Ru3RhSn8 (P422)

This crystal was built from RuSn2 (I4/mcm) by replacing 25% of the Ru by Rh in an ordered pattern.

Method
Our DFT code relaxed the cell in r2SCAN, with our DFT code's soft PAW datasets, plane waves to 500 eV, Gaussian smearing of 0.1 eV. A copy was also relaxed with the hybrid HSE06 (our DFT code) and PBEsol (our DFT code).

Computing times, on virtual CPUs of a shared AMD EPYC server
Method | k-points | One run
r2SCAN (our DFT code) | 5×5×5 | 63 s on 1 CPU
PBEsol (our DFT code) | 5×5×5 | 42 s on 1 CPU
TM (VASP) | 5×5×5 | not given
HSE06 (our DFT code) | 5×5×5 | 74 s on 6 CPUs
One run is the wall time to compute the 12-atom cell from scratch, at fixed geometry with those k-points, plus any analysis of its bands, orbitals and charges, which differs between methods.

HSE06 tends to make a metal's bands too wide and its moments too large, so a GGA is often nearer to measurement. The density of states is a broadened average over interpolated bands, and can be 20% or more from the value at the Fermi level itself.

Properties
Property | Method and value
Formation energy (eV/atom) | r2SCAN gives −0.166, HSE06 gives −0.284, PBEsol gives −0.265
Volume per atom (Å³) | r2SCAN gives 19.61, HSE06 gives 19.30, PBEsol gives 19.26
Bulk modulus (GPa) | PBEsol gives 134
Density of states within 0.4 eV of E_F (states/eV per atom) | r2SCAN gives 0.53, HSE06 gives 0.40, PBEsol gives 0.57
Shear modulus (GPa) | PBEsol gives 67
Debye temperature from elasticity (K) | PBEsol gives 324

It has no band gap in r2SCAN, and the states at the Fermi level are mainly Ru d and Sn p. It has none in HSE06 either. The machine-learned potential SevenNet-0 disagrees on the shear modulus, giving 24 GPa.

Stability
At 0 K, r2SCAN finds no imaginary vibration at the zone centre. Its r2SCAN energy of mixing from RuSn2 and RhSn2 in the I4/mcm structure is −3 meV/atom.

Structure
The crystal is tetragonal (P422). Its primitive cell in POSCAR format:
Ru3RhSn8
1.0
0 0 -5.7483
0 6.398 0
6.398 0 0
Rh Ru Sn
1 3 8
Direct
0.75 0 0
0.25 0.5 0.5
0.25 0 0
0.75 0.5 0.5
0.0013 0.6619 0.1643
0.4987 0.1643 0.6619
0.4987 0.8357 0.3381
0.0013 0.3381 0.8357
0.0013 0.1643 0.3381
0.4987 0.6619 0.8357
0.4987 0.3381 0.1643
0.0013 0.8357 0.6619